Relaxed structures: NiAu3

A uniaxial stress strained NiAu3 along [110]. Positive strain is tensile. The atoms and the rest of the lattice relaxed, so that the only stress is the imposed one.

NiAu3 (Pm-3m), relaxed in PBEsol (GPAW):
{"group": "Pm-3m", "cell": {"a": 3.97}, "sites": [["Au", "3c", 0, 0.5, 0.5], ["Ni", "1a", 0, 0, 0]]}

NiAu3 (Pm-3m), -1.5% uniaxial strain along [110], relaxed in PBEsol (GPAW):
{"group": "Cmmm", "cell": {"a": 5.53, "b": 5.614, "c": 4.02}, "sites": [["Au", "2b", 0, 0.5, 0], ["Au", "4f", 0.25, 0.25, 0.5], ["Ni", "2a", 0, 0, 0]]}

NiAu3 (Pm-3m), +1.5% uniaxial strain along [110], relaxed in PBEsol (GPAW):
{"group": "Cmmm", "cell": {"a": 5.615, "b": 5.699, "c": 3.92}, "sites": [["Au", "2b", 0, 0.5, 0], ["Au", "4f", 0.25, 0.25, 0.5], ["Ni", "2a", 0, 0, 0]]}

NiAu3 (Pm-3m), +3% uniaxial strain along [110], relaxed in PBEsol (GPAW):
{"group": "Cmmm", "cell": {"a": 5.621, "b": 5.783, "c": 3.866}, "sites": [["Au", "2b", 0, 0.5, 0], ["Au", "4f", 0.25, 0.25, 0.5], ["Ni", "2a", 0, 0, 0]]}

NiAu3 (Pm-3m), +3% uniaxial strain along [110], other dimensions held, relaxed in PBEsol (GPAW):
{"group": "Cmmm", "cell": {"a": 5.615, "b": 5.783, "c": 3.97}, "sites": [["Au", "2b", 0, 0.5, 0], ["Au", "4f", 0.25, 0.25, 0.5], ["Ni", "2a", 0, 0, 0]]}
